Relaxed structures: Sn5Ge2Si5

In Sn5Ge2Si5, one Si atom in 15 (site 5 of 5) was replaced by Al or P. All runs used one cell of 36 atoms, in which the atoms and the lattice relaxed.

Sn5Ge2Si5 (P3m1), relaxed in HSE06 (our DFT code):
{"group": "P3m1", "cell": {"a": 4.192, "c": 20.789}, "sites": [["Ge", "1c", "2/3", "1/3", 0.695], ["Ge", "1c", "2/3", "1/3", 0.8133], ["Si", "1b", "1/3", "2/3", 0.1872], ["Si", "1b", "1/3", "2/3", 0.301], ["Si", "1b", "1/3", "2/3", 0.5237], ["Si", "1b", "1/3", "2/3", 0.9853], ["Si", "1c", "2/3", "1/3", 0.0176], ["Sn", "1b", "1/3", "2/3", 0.649], ["Sn", "1b", "1/3", "2/3", 0.8594], ["Sn", "1c", "2/3", "1/3", 0.1436], ["Sn", "1c", "2/3", "1/3", 0.3444], ["Sn", "1c", "2/3", "1/3", 0.4807]]}

Sn5Ge2Si5 (P3m1), relaxed in HISS (our DFT code):
{"group": "P3m1", "cell": {"a": 4.167, "c": 20.683}, "sites": [["Ge", "1c", "2/3", "1/3", 0.187], ["Ge", "1c", "2/3", "1/3", 0.3052], ["Si", "1b", "1/3", "2/3", 0.0154], ["Si", "1b", "1/3", "2/3", 0.4761], ["Si", "1b", "1/3", "2/3", 0.6986], ["Si", "1b", "1/3", "2/3", 0.8126], ["Si", "1c", "2/3", "1/3", 0.9823], ["Sn", "1b", "1/3", "2/3", 0.1413], ["Sn", "1b", "1/3", "2/3", 0.3508], ["Sn", "1c", "2/3", "1/3", 0.5191], ["Sn", "1c", "2/3", "1/3", 0.6552], ["Sn", "1c", "2/3", "1/3", 0.8563]]}

Sn5Ge2Si5 (P3m1), relaxed in LDA (CP2K):
{"group": "P3m1", "cell": {"a": 4.125, "c": 20.472}, "sites": [["Ge", "1c", "2/3", "1/3", 0.1868], ["Ge", "1c", "2/3", "1/3", 0.305], ["Si", "1b", "1/3", "2/3", 0.0149], ["Si", "1b", "1/3", "2/3", 0.4763], ["Si", "1b", "1/3", "2/3", 0.6985], ["Si", "1b", "1/3", "2/3", 0.813], ["Si", "1c", "2/3", "1/3", 0.9827], ["Sn", "1b", "1/3", "2/3", 0.1408], ["Sn", "1b", "1/3", "2/3", 0.351], ["Sn", "1c", "2/3", "1/3", 0.5195], ["Sn", "1c", "2/3", "1/3", 0.655], ["Sn", "1c", "2/3", "1/3", 0.8567]]}

Al substituting for Si (site 5 of 5) in Sn5Ge2Si5 (P3m1), 1 in 15, relaxed in r2SCAN (our DFT code):
{"group": "P31m", "cell": {"a": 7.258, "c": 20.931}, "sites": [["Al", "1a", 0, 0, 0.0114], ["Ge", "3c", 0, 0.3323, 0.188], ["Ge", "3c", 0, 0.3355, 0.3047], ["Si", "1a", 0, 0, 0.4752], ["Si", "1a", 0, 0, 0.7016], ["Si", "1a", 0, 0, 0.8146], ["Si", "2b", "1/3", "2/3", 0.0127], ["Si", "2b", "1/3", "2/3", 0.477], ["Si", "2b", "1/3", "2/3", 0.6986], ["Si", "2b", "1/3", "2/3", 0.8108], ["Si", "3c", 0, 0.3448, 0.9829], ["Sn", "1a", 0, 0, 0.1393], ["Sn", "1a", 0, 0, 0.3506], ["Sn", "2b", "1/3", "2/3", 0.1391], ["Sn", "2b", "1/3", "2/3", 0.3526], ["Sn", "3c", 0, 0.3314, 0.6554], ["Sn", "3c", 0, 0.3319, 0.5198], ["Sn", "3c", 0, 0.3378, 0.8577]]}

Al substituting for Si (site 5 of 5) in Sn5Ge2Si5 (P3m1), 1 in 15, relaxed in PBEsol (our DFT code):
{"group": "P31m", "cell": {"a": 7.235, "c": 20.854}, "sites": [["Al", "1a", 0, 0, 0.9896], ["Ge", "3c", 0, 0.6642, 0.6954], ["Ge", "3c", 0, 0.6679, 0.8124], ["Si", "1a", 0, 0, 0.1847], ["Si", "1a", 0, 0, 0.2979], ["Si", "1a", 0, 0, 0.5248], ["Si", "2b", "1/3", "2/3", 0.189], ["Si", "2b", "1/3", "2/3", 0.3015], ["Si", "2b", "1/3", "2/3", 0.5226], ["Si", "2b", "1/3", "2/3", 0.9878], ["Si", "3c", 0, 0.6548, 0.0168], ["Sn", "1a", 0, 0, 0.6494], ["Sn", "1a", 0, 0, 0.8615], ["Sn", "2b", "1/3", "2/3", 0.647], ["Sn", "2b", "1/3", "2/3", 0.8615], ["Sn", "3c", 0, 0.662, 0.1422], ["Sn", "3c", 0, 0.6684, 0.4799], ["Sn", "3c", 0, 0.669, 0.3444]]}

Al substituting for Si (site 5 of 5) in Sn5Ge2Si5 (P3m1), 1 in 15, relaxed in HSE06 (our DFT code):
{"group": "P31m", "cell": {"a": 7.254, "c": 20.896}, "sites": [["Al", "1a", 0, 0, 0.9888], ["Ge", "3c", 0, 0.6644, 0.6951], ["Ge", "3c", 0, 0.6675, 0.8121], ["Si", "1a", 0, 0, 0.1853], ["Si", "1a", 0, 0, 0.2985], ["Si", "1a", 0, 0, 0.5245], ["Si", "2b", "1/3", "2/3", 0.1891], ["Si", "2b", "1/3", "2/3", 0.3016], ["Si", "2b", "1/3", "2/3", 0.5227], ["Si", "2b", "1/3", "2/3", 0.9876], ["Si", "3c", 0, 0.6552, 0.0173], ["Sn", "1a", 0, 0, 0.6492], ["Sn", "1a", 0, 0, 0.8608], ["Sn", "2b", "1/3", "2/3", 0.647], ["Sn", "2b", "1/3", "2/3", 0.8613], ["Sn", "3c", 0, 0.6622, 0.1425], ["Sn", "3c", 0, 0.6681, 0.48], ["Sn", "3c", 0, 0.6686, 0.3445]]}

Al substituting for Si (site 5 of 5) in Sn5Ge2Si5 (P3m1), 1 in 15, relaxed in HISS (our DFT code):
{"group": "P31m", "cell": {"a": 7.216, "c": 20.785}, "sites": [["Al", "1a", 0, 0, 0.9882], ["Ge", "3c", 0, 0.6644, 0.695], ["Ge", "3c", 0, 0.6672, 0.8118], ["Si", "1a", 0, 0, 0.1855], ["Si", "1a", 0, 0, 0.2989], ["Si", "1a", 0, 0, 0.5246], ["Si", "2b", "1/3", "2/3", 0.1892], ["Si", "2b", "1/3", "2/3", 0.3019], ["Si", "2b", "1/3", "2/3", 0.5228], ["Si", "2b", "1/3", "2/3", 0.9872], ["Si", "3c", 0, 0.655, 0.0174], ["Sn", "1a", 0, 0, 0.6493], ["Sn", "1a", 0, 0, 0.86], ["Sn", "2b", "1/3", "2/3", 0.6472], ["Sn", "2b", "1/3", "2/3", 0.8609], ["Sn", "3c", 0, 0.6622, 0.1426], ["Sn", "3c", 0, 0.6681, 0.4802], ["Sn", "3c", 0, 0.6685, 0.3448]]}

Al substituting for Si (site 5 of 5) in Sn5Ge2Si5 (P3m1), 1 in 15, relaxed in LDA (CP2K):
{"group": "P31m", "cell": {"a": 7.142, "c": 20.57}, "sites": [["Al", "1a", 0, 0, 0.9883], ["Ge", "3c", 0, 0.6644, 0.695], ["Ge", "3c", 0, 0.6679, 0.812], ["Si", "1a", 0, 0, 0.1851], ["Si", "1a", 0, 0, 0.2992], ["Si", "1a", 0, 0, 0.5247], ["Si", "2b", "1/3", "2/3", 0.189], ["Si", "2b", "1/3", "2/3", 0.3023], ["Si", "2b", "1/3", "2/3", 0.5228], ["Si", "2b", "1/3", "2/3", 0.987], ["Si", "3c", 0, 0.6555, 0.017], ["Sn", "1a", 0, 0, 0.6494], ["Sn", "1a", 0, 0, 0.8605], ["Sn", "2b", "1/3", "2/3", 0.6473], ["Sn", "2b", "1/3", "2/3", 0.8606], ["Sn", "3c", 0, 0.6622, 0.1424], ["Sn", "3c", 0, 0.6681, 0.4801], ["Sn", "3c", 0, 0.6686, 0.3452]]}

P substituting for Si (site 5 of 5) in Sn5Ge2Si5 (P3m1), 1 in 15, relaxed in r2SCAN (our DFT code):
{"group": "P31m", "cell": {"a": 7.286, "c": 20.705}, "sites": [["Ge", "3c", 0, 0.3318, 0.3038], ["Ge", "3c", 0, 0.3342, 0.1851], ["P", "1a", 0, 0, 0.0131], ["Si", "1a", 0, 0, 0.4766], ["Si", "1a", 0, 0, 0.6995], ["Si", "1a", 0, 0, 0.8138], ["Si", "2b", "1/3", "2/3", 0.0143], ["Si", "2b", "1/3", "2/3", 0.4756], ["Si", "2b", "1/3", "2/3", 0.7002], ["Si", "2b", "1/3", "2/3", 0.8145], ["Si", "3c", 0, 0.3385, 0.9842], ["Sn", "1a", 0, 0, 0.1394], ["Sn", "1a", 0, 0, 0.3508], ["Sn", "2b", "1/3", "2/3", 0.1397], ["Sn", "2b", "1/3", "2/3", 0.3495], ["Sn", "3c", 0, 0.3326, 0.8579], ["Sn", "3c", 0, 0.3338, 0.6563], ["Sn", "3c", 0, 0.3339, 0.5191]]}

P substituting for Si (site 5 of 5) in Sn5Ge2Si5 (P3m1), 1 in 15, relaxed in PBEsol (our DFT code):
{"group": "P31m", "cell": {"a": 7.263, "c": 20.615}, "sites": [["Ge", "3c", 0, 0.3315, 0.3035], ["Ge", "3c", 0, 0.3342, 0.1844], ["P", "1a", 0, 0, 0.0122], ["Si", "1a", 0, 0, 0.4771], ["Si", "1a", 0, 0, 0.6995], ["Si", "1a", 0, 0, 0.814], ["Si", "2b", "1/3", "2/3", 0.0131], ["Si", "2b", "1/3", "2/3", 0.4758], ["Si", "2b", "1/3", "2/3", 0.7007], ["Si", "2b", "1/3", "2/3", 0.8152], ["Si", "3c", 0, 0.3367, 0.9847], ["Sn", "1a", 0, 0, 0.1383], ["Sn", "1a", 0, 0, 0.3512], ["Sn", "2b", "1/3", "2/3", 0.1386], ["Sn", "2b", "1/3", "2/3", 0.3496], ["Sn", "3c", 0, 0.3322, 0.8584], ["Sn", "3c", 0, 0.3341, 0.6567], ["Sn", "3c", 0, 0.3342, 0.5195]]}

P substituting for Si (site 5 of 5) in Sn5Ge2Si5 (P3m1), 1 in 15, relaxed in HSE06 (our DFT code):
{"group": "P31m", "cell": {"a": 7.285, "c": 20.66}, "sites": [["Ge", "3c", 0, 0.3318, 0.3042], ["Ge", "3c", 0, 0.3342, 0.1848], ["P", "1a", 0, 0, 0.0132], ["Si", "1a", 0, 0, 0.4769], ["Si", "1a", 0, 0, 0.6991], ["Si", "1a", 0, 0, 0.8136], ["Si", "2b", "1/3", "2/3", 0.0143], ["Si", "2b", "1/3", "2/3", 0.4758], ["Si", "2b", "1/3", "2/3", 0.7001], ["Si", "2b", "1/3", "2/3", 0.8147], ["Si", "3c", 0, 0.3366, 0.9841], ["Sn", "1a", 0, 0, 0.1394], ["Sn", "1a", 0, 0, 0.3509], ["Sn", "2b", "1/3", "2/3", 0.1397], ["Sn", "2b", "1/3", "2/3", 0.3496], ["Sn", "3c", 0, 0.3322, 0.8576], ["Sn", "3c", 0, 0.334, 0.6564], ["Sn", "3c", 0, 0.334, 0.5191]]}

P substituting for Si (site 5 of 5) in Sn5Ge2Si5 (P3m1), 1 in 15, relaxed in HISS (our DFT code):
{"group": "P31m", "cell": {"a": 7.239, "c": 20.562}, "sites": [["Ge", "3c", 0, 0.3318, 0.3042], ["Ge", "3c", 0, 0.3339, 0.1851], ["P", "1a", 0, 0, 0.0136], ["Si", "1a", 0, 0, 0.4766], ["Si", "1a", 0, 0, 0.6989], ["Si", "1a", 0, 0, 0.8136], ["Si", "2b", "1/3", "2/3", 0.015], ["Si", "2b", "1/3", "2/3", 0.4757], ["Si", "2b", "1/3", "2/3", 0.6997], ["Si", "2b", "1/3", "2/3", 0.8145], ["Si", "3c", 0, 0.337, 0.9839], ["Sn", "1a", 0, 0, 0.1396], ["Sn", "1a", 0, 0, 0.3508], ["Sn", "2b", "1/3", "2/3", 0.1403], ["Sn", "2b", "1/3", "2/3", 0.3495], ["Sn", "3c", 0, 0.3324, 0.8576], ["Sn", "3c", 0, 0.3339, 0.656], ["Sn", "3c", 0, 0.334, 0.519]]}

P substituting for Si (site 5 of 5) in Sn5Ge2Si5 (P3m1), 1 in 15, relaxed in LDA (CP2K):
{"group": "P31m", "cell": {"a": 7.162, "c": 20.362}, "sites": [["Ge", "3c", 0, 0.6659, 0.8149], ["Ge", "3c", 0, 0.6682, 0.6958], ["P", "1a", 0, 0, 0.9868], ["Si", "1a", 0, 0, 0.1862], ["Si", "1a", 0, 0, 0.3013], ["Si", "1a", 0, 0, 0.5232], ["Si", "2b", "1/3", "2/3", 0.1853], ["Si", "2b", "1/3", "2/3", 0.3005], ["Si", "2b", "1/3", "2/3", 0.5243], ["Si", "2b", "1/3", "2/3", 0.9853], ["Si", "3c", 0, 0.6623, 0.0159], ["Sn", "1a", 0, 0, 0.6491], ["Sn", "1a", 0, 0, 0.8604], ["Sn", "2b", "1/3", "2/3", 0.6504], ["Sn", "2b", "1/3", "2/3", 0.86], ["Sn", "3c", 0, 0.666, 0.4807], ["Sn", "3c", 0, 0.6661, 0.3443], ["Sn", "3c", 0, 0.6675, 0.1421]]}
